Computed properties of Ta5NbC6 (P-62m)

Ta5NbC6 was modelled from TaN (P-62m) by replacing N by C, then replacing 16.7% of the Ta by Nb in an ordered pattern.

We optimised the atoms and lattice with plane-wave r2SCAN in our DFT code, keeping the symmetry. We then ran LDA (GPAW) on the result. For comparison we relaxed it with PBEsol (our DFT code) and the machine-learned potential PET-OMAD-S.

Computing times, on virtual CPUs of a shared AMD EPYC server
Method | k-points | One run
r2SCAN (our DFT code) | 7×7×6 | 59 s on 1 CPU
PBEsol (our DFT code) | 7×7×6 | 26 s on 1 CPU
LDA (GPAW) | 7×7×6 | not given
rSCAN (GPAW) | 7×7×6 | not given
PET-OMAD-S | n/a | under 1 s on 1 CPU
PBEsol+DMFT (w2dynamics) | 8×8×6 | not given
One run is the wall time to compute the 12-atom cell from scratch, at fixed geometry with those k-points, plus any analysis of its bands, orbitals and charges, which differs between methods. DMFT's k-points and times are for primitive cells, which can have fewer atoms, and one run covers its bands and all the iterations of its loop.

The formation energy's elemental references include diamond-cubic C. The density of states is a broadened average over interpolated bands, and can be 20% or more from the value at the Fermi level itself.

Property | r2SCAN | PBEsol | PET-OMAD-S | LDA
Formation energy (eV/atom) | −0.240 | −0.160 | −0.201 | n/a
Volume per atom (Å³) | 12.12 | 11.89 | 11.97 | n/a
Bulk modulus (GPa) | n/a | 278 | 277 | n/a
Density of states within 0.4 eV of E_F (states/eV per atom) | 0.51 | 0.56 | n/a | 0.58
Shear modulus (GPa) | n/a | 83 | 129 | n/a
Debye temperature from elasticity (K) | n/a | 380 | 470 | n/a

It has no band gap in r2SCAN, and the states at the Fermi level are mainly Ta d and C p. Dynamical mean-field theory (PBEsol+DMFT in w2dynamics; U = 3 eV and J = 0.48 eV on Nb d) describes the paramagnet at 600 K. Such results depend on U and J. The paramagnet is a Fermi liquid. It has a mass enhancement of 1.0 and no large unscreened d moment.

At 0 K, r2SCAN finds it unstable, with imaginary vibration at the zone centre (down to 160i cm⁻¹).

data_Ta5NbC6
_symmetry_space_group_name_H-M 'P-62m'
_symmetry_Int_Tables_number 189
_cell_length_a 5.291
_cell_length_b 5.291
_cell_length_c 5.999
_cell_angle_alpha 90
_cell_angle_beta 90
_cell_angle_gamma 120
loop_
_atom_site_label
_atom_site_fract_x
_atom_site_fract_y
_atom_site_fract_z
C1 0 0.4109 0
C2 0 0.403 0.5
Nb1 0 0 0
Ta1 0 0 0.5
Ta2 0.3333 0.6667 0.2501